Relaxed structures: TaV2Si6

One point defect at a time was put into TaV2Si6: V vacancy; Ta vacancy. The perfect cell has 36 atoms. Its lattice was held, and the atoms relaxed.

A neutral V vacancy in TaV2Si6 (C222), 36-atom cell, relaxed in r2SCAN:
{"group": "C2", "cell": {"a": 9.3, "b": 12.805, "c": 9.238, "beta": 120.22}, "sites": [["Si", "4c", 0.0766, 0.1736, 0.6551], ["Si", "4c", 0.0894, 0.6701, 0.665], ["Si", "4c", 0.0899, 0.1703, 0.1686], ["Si", "4c", 0.0906, 0.6697, 0.1672], ["Si", "4c", 0.1585, 0.4965, 0.5781], ["Si", "4c", 0.1692, 0.0005, 0.0877], ["Si", "4c", 0.1696, 0.0009, 0.5893], ["Si", "4c", 0.1717, 0.499, 0.0899], ["Si", "4c", 0.1724, 0.8296, 0.8328], ["Si", "4c", 0.1729, 0.8283, 0.3355], ["Si", "4c", 0.1732, 0.3309, 0.8349], ["Si", "4c", 0.174, 0.3309, 0.3362], ["Ta", "4c", 0.0006, 0.5013, 0.7527], ["Ta", "4c", 0.0033, 0.9991, 0.2523], ["V", "2a", 0, 0.3337, 0], ["V", "2a", 0, 0.8337, 0], ["V", "2b", 0, 0.8353, 0.5], ["V", "4c", 0.2474, 0.1656, 0.9984], ["V", "4c", 0.2496, 0.665, 0.5011]]}

A neutral V vacancy in TaV2Si6 (C222), 36-atom cell, relaxed in PBEsol:
{"group": "C2", "cell": {"a": 9.278, "b": 12.795, "c": 9.218, "beta": 120.21}, "sites": [["Si", "4c", 0.0765, 0.1737, 0.6553], ["Si", "4c", 0.089, 0.6699, 0.6648], ["Si", "4c", 0.089, 0.1703, 0.1683], ["Si", "4c", 0.0896, 0.6697, 0.1668], ["Si", "4c", 0.1586, 0.496, 0.5781], ["Si", "4c", 0.1688, 0.0006, 0.0872], ["Si", "4c", 0.1692, 0.0008, 0.5888], ["Si", "4c", 0.1714, 0.4991, 0.0892], ["Si", "4c", 0.1719, 0.8283, 0.3356], ["Si", "4c", 0.172, 0.8296, 0.8327], ["Si", "4c", 0.1725, 0.3312, 0.8355], ["Si", "4c", 0.1727, 0.3309, 0.3365], ["Ta", "4c", 0.0006, 0.5013, 0.7527], ["Ta", "4c", 0.0033, 0.9992, 0.2523], ["V", "2a", 0, 0.3338, 0], ["V", "2a", 0, 0.8338, 0], ["V", "2b", 0, 0.8352, 0.5], ["V", "4c", 0.2474, 0.1658, 0.9981], ["V", "4c", 0.2496, 0.6649, 0.501]]}

A neutral Ta vacancy in TaV2Si6 (C222), 36-atom cell, relaxed in r2SCAN:
{"group": "F222", "cell": {"a": 9.3, "b": 12.805, "c": 15.964}, "sites": [["Si", "8g", 0, 0, 0.1654], ["Si", "8g", 0, 0, 0.3306], ["Si", "16k", 0.1163, 0.1634, 0.9592], ["Si", "16k", 0.1184, 0.1699, 0.7934], ["Si", "16k", 0.1188, 0.1691, 0.2922], ["Si", "16k", 0.1336, 0.1711, 0.4595], ["Si", "16k", 0.2445, 0.0022, 0.0786], ["Ta", "4b", 0, 0, 0.5], ["Ta", "8i", 0.25, 0.0006, 0.75], ["V", "16k", 0.125, 0.1677, 0.1258], ["V", "16k", 0.1286, 0.1645, 0.6243]]}

A neutral Ta vacancy in TaV2Si6 (C222), 36-atom cell, relaxed in PBEsol:
{"group": "F222", "cell": {"a": 9.278, "b": 12.795, "c": 15.931}, "sites": [["Si", "8g", 0, 0, 0.1648], ["Si", "8g", 0, 0, 0.3309], ["Si", "16k", 0.1163, 0.163, 0.9591], ["Si", "16k", 0.1192, 0.1699, 0.7934], ["Si", "16k", 0.1195, 0.169, 0.2923], ["Si", "16k", 0.1328, 0.1712, 0.4595], ["Si", "16k", 0.2451, 0.0024, 0.0793], ["Ta", "4b", 0, 0, 0.5], ["Ta", "8i", 0.25, 0.0005, 0.75], ["V", "16k", 0.125, 0.1676, 0.1257], ["V", "16k", 0.1287, 0.1646, 0.6242]]}
